Trigonal Pd2Ni2SeSTe2 from first principles

This crystal was modelled from PdNiSeTe (P3m1; itself made from PdTe by substitution) by making a 1 + 1 superlattice of Se and S (0001) planes.

The geometry is from PBE (VASP, 450 eV cutoff) under symmetry constraints. Values from the machine-learned potential SevenNet-0 follow a separate relaxation.

Computing times, on virtual CPUs of a shared server
Method | k-points | One run
PBE (VASP) | 10×10×3 | not given
rSCAN (GPAW) | 10×10×3 | 23 min on 8 CPUs
SevenNet-0 | n/a | under 1 s on 1 CPU
One run is the wall time to compute the 8-atom cell from scratch, at fixed geometry with those k-points, plus any analysis of its bands, orbitals and charges, which differs between methods.

A machine-learned potential finds that this structure, once disturbed, distorts and gains at least 23 meV per atom. The density of states is a broadened average over interpolated bands, and can be 20% or more from the value at the Fermi level itself. The properties listed below are for a state with no moment on Ni. The formation energy's elemental references include the S8 molecule. The k-mesh alone can make changes of about 3% in the density of states, so its trend here is hardly resolved.

The crystal is trigonal, P3m1 (No. 156), with a = 3.908 Å, c = 11.070 Å. Its sites are Ni 1a (0, 0, 0.2598), 1a (0, 0, 0.7541); S 1c (2/3, 1/3, 0.3561); Se 1c (2/3, 1/3, 0.8583); Pd 1a (0, 0, 0.4964), 1a (0, 0, 0.0011); Te 1b (1/3, 2/3, 0.1411), 1b (1/3, 2/3, 0.6332).

Property | Method and value
Formation energy (eV/atom) | PBE gives −0.211, SevenNet-0 gives −0.228
Volume per atom (Å³) | PBE gives 18.30, SevenNet-0 gives 18.36
Density of states within 0.4 eV of E_F (states/eV per atom) | PBE gives 0.61

It has no band gap in PBE, and the states at the Fermi level are mainly Ni d and Pd d.

At 0 K, SevenNet-0 finds it unstable, with imaginary vibration at the zone centre (down to 63i cm⁻¹).